Relaxed structures: MgSe

In MgSe, a fraction x of the Mg atoms was replaced by Ba. Every composition used one cell of 8 atoms with 4 of these sites, and the atoms and the lattice relaxed.

MgSe (Fm-3m), relaxed in vdW-DF3-opt1 (Quantum ESPRESSO):
{"group": "Fm-3m", "cell": {"a": 5.456}, "sites": [["Mg", "4a", 0, 0, 0], ["Se", "4b", 0, 0, 0.5]]}

BaMg3Se4 (Pm-3m), unstable to distortion according to a learned potential, relaxed in PBEsol (VASP):
{"group": "Pm-3m", "cell": {"a": 5.867}, "sites": [["Ba", "1a", 0, 0, 0], ["Mg", "3c", 0, 0.5, 0.5], ["Se", "1b", 0.5, 0.5, 0.5], ["Se", "3d", 0, 0, 0.5]]}

BaMg3Se4 (Pm-3m), unstable to distortion according to a learned potential, relaxed in vdW-DF3-opt1 (Quantum ESPRESSO):
{"group": "Pm-3m", "cell": {"a": 5.891}, "sites": [["Ba", "1a", 0, 0, 0], ["Mg", "3c", 0, 0.5, 0.5], ["Se", "1b", 0.5, 0.5, 0.5], ["Se", "3d", 0, 0, 0.5]]}

BaMgSe2 (P4/mmm), relaxed in r2SCAN (VASP):
{"group": "P4/mmm", "cell": {"a": 4.403, "c": 6.207}, "sites": [["Ba", "1a", 0, 0, 0], ["Mg", "1d", 0.5, 0.5, 0.5], ["Se", "1b", 0, 0, 0.5], ["Se", "1c", 0.5, 0.5, 0]]}

BaMgSe2 (P4/mmm), relaxed in PBEsol (VASP):
{"group": "P4/mmm", "cell": {"a": 4.358, "c": 6.147}, "sites": [["Ba", "1a", 0, 0, 0], ["Mg", "1d", 0.5, 0.5, 0.5], ["Se", "1b", 0, 0, 0.5], ["Se", "1c", 0.5, 0.5, 0]]}

BaMgSe2 (P4/mmm), relaxed in vdW-DF3-opt1 (Quantum ESPRESSO):
{"group": "P4/mmm", "cell": {"a": 4.376, "c": 6.176}, "sites": [["Ba", "1a", 0, 0, 0], ["Mg", "1d", 0.5, 0.5, 0.5], ["Se", "1b", 0, 0, 0.5], ["Se", "1c", 0.5, 0.5, 0]]}

Ba3MgSe4 (Pm-3m), unstable to distortion according to a learned potential, relaxed in PBEsol (VASP):
{"group": "Pm-3m", "cell": {"a": 6.377}, "sites": [["Ba", "3d", 0, 0, 0.5], ["Mg", "1b", 0.5, 0.5, 0.5], ["Se", "1a", 0, 0, 0], ["Se", "3c", 0, 0.5, 0.5]]}

Ba3MgSe4 (Pm-3m), unstable to distortion according to a learned potential, relaxed in vdW-DF3-opt1 (Quantum ESPRESSO):
{"group": "Pm-3m", "cell": {"a": 6.401}, "sites": [["Ba", "3d", 0, 0, 0.5], ["Mg", "1b", 0.5, 0.5, 0.5], ["Se", "1a", 0, 0, 0], ["Se", "3c", 0, 0.5, 0.5]]}

BaSe (Fm-3m), relaxed in r2SCAN (VASP):
{"group": "Fm-3m", "cell": {"a": 6.645}, "sites": [["Ba", "4a", 0, 0, 0], ["Se", "4b", 0, 0, 0.5]]}

BaSe (Fm-3m), relaxed in vdW-DF3-opt1 (Quantum ESPRESSO):
{"group": "Fm-3m", "cell": {"a": 6.57}, "sites": [["Ba", "4a", 0, 0, 0], ["Se", "4b", 0, 0, 0.5]]}
